Crystal record: TiZr2TaSi4 (Pmm2)

The starting structure is that of TiSi (Pmm2), with 1/2 of the Ti replaced by Zr and 1/4 of the Ti replaced by Ta in one ordered arrangement.

Method
VASP relaxed the cell in PBEsol, with PBE PAW potentials (Si, Ti_sv, Zr_sv, Ta_pv), a 500 eV cutoff, Gaussian smearing of 0.1 eV. A copy was also relaxed with the machine-learned potential PET-OMat-S.

Computing times, on virtual CPUs of a shared server
Method | k-points | One run
PBEsol (VASP) | 10×5×8 | 4.8 min on 1 CPU
MS2 (VASP) | 10×5×8 | 10 min on 2 CPUs
PET-OMat-S | n/a | under 1 s on 1 CPU
One run is the wall time to compute the 8-atom cell from scratch, at fixed geometry with those k-points, plus any analysis of its bands, orbitals and charges, which differs between methods.

A machine-learned potential finds that this structure, once disturbed, distorts and gains at least 303 meV per atom. The density of states is a broadened average over interpolated bands, and can be 20% or more from the value at the Fermi level itself.

Structure
data_TiZr2TaSi4
_symmetry_space_group_name_H-M 'Pmm2'
_symmetry_Int_Tables_number 25
_cell_length_a 3.716
_cell_length_b 7.623
_cell_length_c 4.583
_cell_angle_alpha 90
_cell_angle_beta 90
_cell_angle_gamma 90
loop_
_atom_site_label
_atom_site_fract_x
_atom_site_fract_y
_atom_site_fract_z
Si1 0 0.2474 0.5487
Si2 0.5 0.2495 0.0736
Ti1 0.5 0 0.5476
Zr1 0 0.5 0.0326
Zr2 0 0 0.0458
Ta1 0.5 0.5 0.5354

Properties
Formation energy (eV/atom): PBEsol gives −0.512, PET-OMat-S gives −0.448
Volume per atom (Å³): PBEsol gives 16.23, PET-OMat-S gives 17.03
Density of states at E_F (states/eV per atom): PBEsol gives 0.57

It has no band gap in PBEsol, and the states at the Fermi level are mainly Ti d, Zr d and Ta d.

Stability
At 0 K, PET-OMat-S finds it unstable, with imaginary vibration at the zone centre (down to 64i cm⁻¹).